Relaxed structures: BaCd2P2

In BaCd2P2, one P atom in 12 was replaced by O, Ge or As. All runs used one cell of 30 atoms, in which the atoms and the lattice relaxed.

O substituting for P in BaCd2P2 (P-3m1), 1 in 12, spin-polarized, relaxed in PBEsol (Quantum ESPRESSO):
{"group": "P31m", "cell": {"a": 7.503, "c": 15.07}, "sites": [["Ba", "3c", 0, 0.6662, 0.0033], ["Ba", "3c", 0, 0.6883, 0.5043], ["Cd", "1a", 0, 0, 0.3154], ["Cd", "1a", 0, 0, 0.8099], ["Cd", "2b", "1/3", "2/3", 0.3189], ["Cd", "2b", "1/3", "2/3", 0.8175], ["Cd", "3c", 0, 0.323, 0.6876], ["Cd", "3c", 0, 0.3348, 0.1871], ["O", "1a", 0, 0, 0.5799], ["P", "1a", 0, 0, 0.1331], ["P", "2b", "1/3", "2/3", 0.1326], ["P", "2b", "1/3", "2/3", 0.636], ["P", "3c", 0, 0.329, 0.8672], ["P", "3c", 0, 0.3355, 0.3676]]}

Ge substituting for P in BaCd2P2 (P-3m1), 1 in 12, spin-polarized, relaxed in PBEsol (Quantum ESPRESSO):
{"group": "P31m", "cell": {"a": 7.595, "c": 14.999}, "sites": [["Ba", "3c", 0, 0.3322, 0.0005], ["Ba", "3c", 0, 0.3396, 0.5002], ["Cd", "1a", 0, 0, 0.187], ["Cd", "1a", 0, 0, 0.6838], ["Cd", "2b", "1/3", "2/3", 0.1838], ["Cd", "2b", "1/3", "2/3", 0.6851], ["Cd", "3c", 0, 0.6668, 0.8159], ["Cd", "3c", 0, 0.6672, 0.3159], ["Ge", "1a", 0, 0, 0.3719], ["P", "1a", 0, 0, 0.8667], ["P", "2b", "1/3", "2/3", 0.364], ["P", "2b", "1/3", "2/3", 0.8668], ["P", "3c", 0, 0.6663, 0.131], ["P", "3c", 0, 0.6675, 0.6336]]}

As substituting for P in BaCd2P2 (P-3m1), 1 in 12, relaxed in PBEsol (Quantum ESPRESSO):
{"group": "P31m", "cell": {"a": 7.598, "c": 14.985}, "sites": [["As", "1a", 0, 0, 0.6309], ["Ba", "3c", 0, 0.3332, 0.0004], ["Ba", "3c", 0, 0.3368, 0.4988], ["Cd", "1a", 0, 0, 0.3154], ["Cd", "1a", 0, 0, 0.8173], ["Cd", "2b", "1/3", "2/3", 0.3148], ["Cd", "2b", "1/3", "2/3", 0.8164], ["Cd", "3c", 0, 0.6598, 0.6856], ["Cd", "3c", 0, 0.667, 0.1842], ["P", "1a", 0, 0, 0.1323], ["P", "2b", "1/3", "2/3", 0.1324], ["P", "2b", "1/3", "2/3", 0.6324], ["P", "3c", 0, 0.6663, 0.8683], ["P", "3c", 0, 0.6672, 0.3668]]}
